Relaxed structures: YAlO3

A uniaxial stress strained YAlO3 along [1-100]. Positive strain is tensile. Indices refer to the conventional cell of the ordered crystal (P63/mmc). The atoms and the rest of the lattice relaxed, so that the only stress is the imposed one.

YAlO3 (P63/mmc), -0.8% uniaxial strain along [1-100], relaxed in r2SCAN (VASP):
{"group": "Cmcm", "cell": {"a": 3.458, "b": 5.93, "c": 11.423}, "sites": [["Al", "4c", 0, 0.3324, 0.25], ["O", "4c", 0, 0.001, 0.75], ["O", "8f", 0, 0.3344, 0.092], ["Y", "4a", 0, 0, 0]]}

YAlO3 (P63/mmc), -0.8% uniaxial strain along [1-100], relaxed in PBEsol (GPAW):
{"group": "Cmcm", "cell": {"a": 3.45, "b": 5.916, "c": 11.409}, "sites": [["Al", "4c", 0, 0.3326, 0.25], ["O", "4c", 0, 0.0011, 0.75], ["O", "8f", 0, 0.3344, 0.0905], ["Y", "4a", 0, 0, 0]]}

YAlO3 (P63/mmc), -1.6% uniaxial strain along [1-100], relaxed in r2SCAN (VASP):
{"group": "Cmcm", "cell": {"a": 3.466, "b": 5.882, "c": 11.457}, "sites": [["Al", "4c", 0, 0.3317, 0.25], ["O", "4c", 0, 0.0021, 0.75], ["O", "8f", 0, 0.3355, 0.0922], ["Y", "4a", 0, 0, 0]]}

YAlO3 (P63/mmc), -1.6% uniaxial strain along [1-100], relaxed in PBEsol (GPAW):
{"group": "Cmcm", "cell": {"a": 3.458, "b": 5.868, "c": 11.444}, "sites": [["Al", "4c", 0, 0.3319, 0.25], ["O", "4c", 0, 0.0024, 0.75], ["O", "8f", 0, 0.3355, 0.0908], ["Y", "4a", 0, 0, 0]]}

YAlO3 (P63/mmc), -2.4% uniaxial strain along [1-100], relaxed in r2SCAN (VASP):
{"group": "Cmcm", "cell": {"a": 3.474, "b": 5.834, "c": 11.49}, "sites": [["Al", "4c", 0, 0.3312, 0.25], ["O", "4c", 0, 0.0031, 0.75], ["O", "8f", 0, 0.3367, 0.0925], ["Y", "4a", 0, 0, 0]]}

YAlO3 (P63/mmc), -2.4% uniaxial strain along [1-100], relaxed in PBEsol (GPAW):
{"group": "Cmcm", "cell": {"a": 3.466, "b": 5.82, "c": 11.477}, "sites": [["Al", "4c", 0, 0.3313, 0.25], ["O", "4c", 0, 0.0037, 0.75], ["O", "8f", 0, 0.3367, 0.091], ["Y", "4a", 0, 0, 0]]}

YAlO3 (P63/mmc), -2.4% uniaxial strain along [1-100], other dimensions held, relaxed in r2SCAN (VASP):
{"group": "Cmcm", "cell": {"a": 3.451, "b": 5.834, "c": 11.389}, "sites": [["Al", "4c", 0, 0.3317, 0.25], ["O", "4c", 0, 0.0025, 0.75], ["O", "8f", 0, 0.3361, 0.0922], ["Y", "4a", 0, 0, 0]]}

YAlO3 (P63/mmc), -2.4% uniaxial strain along [1-100], other dimensions held, relaxed in PBEsol (GPAW):
{"group": "Cmcm", "cell": {"a": 3.443, "b": 5.82, "c": 11.374}, "sites": [["Al", "4c", 0, 0.3318, 0.25], ["O", "4c", 0, 0.0029, 0.75], ["O", "8f", 0, 0.336, 0.0907], ["Y", "4a", 0, 0, 0]]}
